Crystal record: Sn4AsSbBr2 (P2/m)

Sn4AsSbBr2 was derived from Pb4AsSbBr2 (P2/m) by replacing Pb by Sn.

Our DFT code relaxed the cell in r2SCAN, with our DFT code's soft PAW datasets, plane waves to 500 eV, Gaussian smearing of 0.02 eV. A copy was also relaxed with the hybrid HSE06 (our DFT code), PBEsol (our DFT code) and r2SCAN+rVV10+SOC (our DFT code).

Computing times, on virtual CPUs of a shared Intel Xeon server
Method | k-points | One run
r2SCAN (our DFT code) | 4×6×4 | 2.7 min on 1 CPU
PBEsol (our DFT code) | 4×6×4 | 1.7 min on 1 CPU
OFR2 (VASP) | 4×6×4 | not given
r2SCAN+rVV10+SOC (our DFT code) | 4×6×4 | 3.4 min on 2 CPUs
HSE06 (our DFT code) | 2×4×2 | 2.7 min on 1 CPU
N12-SX (VASP) | 2×4×2 | not given
One run is the wall time to compute the 8-atom cell from scratch, at fixed geometry with those k-points, plus any analysis of its bands, orbitals and charges, which differs between methods. Semilocal runs correct the energies, forces and stresses of HSE06 (our DFT code) and N12-SX (VASP) for a coarse k-mesh, and a single run's time leaves them out.

The formation energy's elemental references include the Br2 molecule.

The crystal is monoclinic (P2/m). Its primitive cell in POSCAR format:
Sn4AsSbBr2
1.0
7.5488 0 -0.0066
0 4.372 0
-2.5313 0 7.3676
As Br Sb Sn
1 2 1 4
Direct
0.5 0.5 0
0 0.5 0.5
0.5 0 0.5
0 0 0
0.2728 0 0.7873
0.7272 0 0.2127
0.2512 0.5 0.2167
0.7488 0.5 0.7833

At 0 K, r2SCAN finds a vibration that is very soft or unstable, though PBEsol finds no imaginary vibration at the zone centre.

Property | Method and value
Formation energy (eV/atom) | r2SCAN gives −0.277, HSE06 gives −0.235, PBEsol gives −0.315, r2SCAN+rVV10+SOC gives −0.314
Volume per atom (Å³) | r2SCAN gives 30.39, HSE06 gives 30.29, PBEsol gives 29.01, r2SCAN+rVV10+SOC gives 29.72
Bulk modulus (GPa) | PBEsol gives 42
Shear modulus (GPa) | PBEsol gives 20
Debye temperature from elasticity (K) | PBEsol gives 196
Highest TO phonon at Γ (cm⁻¹) | r2SCAN gives 145, PBEsol gives 147

It has no band gap in r2SCAN. It has none in HSE06 or N12-SX either.